Relaxed structures: MgAlB4

In MgAlB4, one Al atom in 4 was replaced by Ga, Cd or Hg. All runs used one cell of 24 atoms, in which the atoms and the lattice relaxed.

Ga substituting for Al in MgAlB4 (Immm), 1 in 4, relaxed in r2SCAN (VASP):
{"group": "Fmmm", "cell": {"a": 6.096, "b": 10.512, "c": 13.42}, "sites": [["Al", "4b", 0, 0, 0.5], ["Al", "8f", 0.25, 0.25, 0.25], ["B", "16m", 0, 0.1667, 0.3751], ["B", "16m", 0, 0.167, 0.126], ["B", "32p", 0.2493, 0.0837, 0.3726], ["Ga", "4a", 0, 0, 0], ["Mg", "8e", 0.25, 0.25, 0], ["Mg", "8i", 0, 0, 0.2498]]}

Ga substituting for Al in MgAlB4 (Immm), 1 in 4, relaxed in PBEsol (GPAW):
{"group": "Fmmm", "cell": {"a": 6.097, "b": 10.521, "c": 13.412}, "sites": [["Al", "4b", 0, 0, 0.5], ["Al", "8f", 0.25, 0.25, 0.25], ["B", "16m", 0, 0.1667, 0.3749], ["B", "16m", 0, 0.1671, 0.1263], ["B", "32p", 0.2493, 0.0837, 0.3726], ["Ga", "4a", 0, 0, 0], ["Mg", "8e", 0.25, 0.25, 0], ["Mg", "8i", 0, 0, 0.2497]]}

Cd substituting for Al in MgAlB4 (Immm), 1 in 4, relaxed in r2SCAN (VASP):
{"group": "Fmmm", "cell": {"a": 6.13, "b": 10.582, "c": 13.686}, "sites": [["Al", "4b", 0, 0, 0.5], ["Al", "8f", 0.25, 0.25, 0.25], ["B", "16m", 0, 0.1661, 0.3728], ["B", "16m", 0, 0.1688, 0.1304], ["B", "32p", 0.2484, 0.0845, 0.3685], ["Cd", "4a", 0, 0, 0], ["Mg", "8e", 0.25, 0.25, 0], ["Mg", "8i", 0, 0, 0.2495]]}

Cd substituting for Al in MgAlB4 (Immm), 1 in 4, relaxed in PBEsol (GPAW):
{"group": "Fmmm", "cell": {"a": 6.125, "b": 10.572, "c": 13.632}, "sites": [["Al", "4b", 0, 0, 0.5], ["Al", "8f", 0.25, 0.25, 0.25], ["B", "16m", 0, 0.1662, 0.3731], ["B", "16m", 0, 0.1685, 0.13], ["B", "32p", 0.2487, 0.0844, 0.3691], ["Cd", "4a", 0, 0, 0], ["Mg", "8e", 0.25, 0.25, 0], ["Mg", "8i", 0, 0, 0.2497]]}

Hg substituting for Al in MgAlB4 (Immm), 1 in 4, relaxed in r2SCAN (VASP):
{"group": "Fmmm", "cell": {"a": 6.142, "b": 10.585, "c": 13.772}, "sites": [["Al", "4b", 0, 0, 0.5], ["Al", "8f", 0.25, 0.25, 0.25], ["B", "16m", 0, 0.166, 0.373], ["B", "16m", 0, 0.1691, 0.1316], ["B", "32p", 0.2486, 0.0847, 0.3668], ["Hg", "4a", 0, 0, 0], ["Mg", "8e", 0.25, 0.25, 0], ["Mg", "8i", 0, 0, 0.2498]]}

Hg substituting for Al in MgAlB4 (Immm), 1 in 4, relaxed in PBEsol (GPAW):
{"group": "Fmmm", "cell": {"a": 6.139, "b": 10.579, "c": 13.722}, "sites": [["Al", "4b", 0, 0, 0.5], ["Al", "8f", 0.25, 0.25, 0.25], ["B", "16m", 0, 0.1661, 0.373], ["B", "16m", 0, 0.1688, 0.1311], ["B", "32p", 0.2488, 0.0846, 0.3674], ["Hg", "4a", 0, 0, 0], ["Mg", "8e", 0.25, 0.25, 0], ["Mg", "8i", 0, 0, 0.2498]]}
